Relaxed structures: Hf4CN3

In Hf4CN3, one C atom in 4 was replaced by B, S or Ge. All runs used one cell of 32 atoms, in which the atoms and the lattice relaxed.

B substituting for C in Hf4CN3 (Pm-3m), 1 in 4, relaxed in r2SCAN (VASP):
{"group": "Im-3m", "cell": {"a": 9.104}, "sites": [["B", "2a", 0, 0, 0], ["C", "6b", 0, 0, 0.5], ["Hf", "8c", 0.25, 0.25, 0.25], ["Hf", "12d", 0, 0.25, 0.5], ["Hf", "12e", 0, 0, 0.2507], ["N", "24h", 0, 0.2513, 0.2513]]}

B substituting for C in Hf4CN3 (Pm-3m), 1 in 4, relaxed in PBEsol (VASP):
{"group": "Im-3m", "cell": {"a": 9.059}, "sites": [["B", "2a", 0, 0, 0], ["C", "6b", 0, 0, 0.5], ["Hf", "8c", 0.25, 0.25, 0.25], ["Hf", "12d", 0, 0.25, 0.5], ["Hf", "12e", 0, 0, 0.2515], ["N", "24h", 0, 0.2509, 0.2509]]}

S substituting for C in Hf4CN3 (Pm-3m), 1 in 4, relaxed in r2SCAN (VASP):
{"group": "Im-3m", "cell": {"a": 9.162}, "sites": [["C", "6b", 0, 0, 0.5], ["Hf", "8c", 0.25, 0.25, 0.25], ["Hf", "12d", 0, 0.25, 0.5], ["Hf", "12e", 0, 0, 0.2671], ["N", "24h", 0, 0.2496, 0.2496], ["S", "2a", 0, 0, 0]]}

S substituting for C in Hf4CN3 (Pm-3m), 1 in 4, relaxed in PBEsol (VASP):
{"group": "Im-3m", "cell": {"a": 9.114}, "sites": [["C", "6b", 0, 0, 0.5], ["Hf", "8c", 0.25, 0.25, 0.25], ["Hf", "12d", 0, 0.25, 0.5], ["Hf", "12e", 0, 0, 0.2658], ["N", "24h", 0, 0.25, 0.25], ["S", "2a", 0, 0, 0]]}

Ge substituting for C in Hf4CN3 (Pm-3m), 1 in 4, relaxed in r2SCAN (VASP):
{"group": "Im-3m", "cell": {"a": 9.196}, "sites": [["C", "6b", 0, 0, 0.5], ["Ge", "2a", 0, 0, 0], ["Hf", "8c", 0.25, 0.25, 0.25], ["Hf", "12d", 0, 0.25, 0.5], ["Hf", "12e", 0, 0, 0.2655], ["N", "24h", 0, 0.2517, 0.2517]]}

Ge substituting for C in Hf4CN3 (Pm-3m), 1 in 4, relaxed in PBEsol (VASP):
{"group": "Im-3m", "cell": {"a": 9.148}, "sites": [["C", "6b", 0, 0, 0.5], ["Ge", "2a", 0, 0, 0], ["Hf", "8c", 0.25, 0.25, 0.25], ["Hf", "12d", 0, 0.25, 0.5], ["Hf", "12e", 0, 0, 0.2657], ["N", "24h", 0, 0.2515, 0.2515]]}
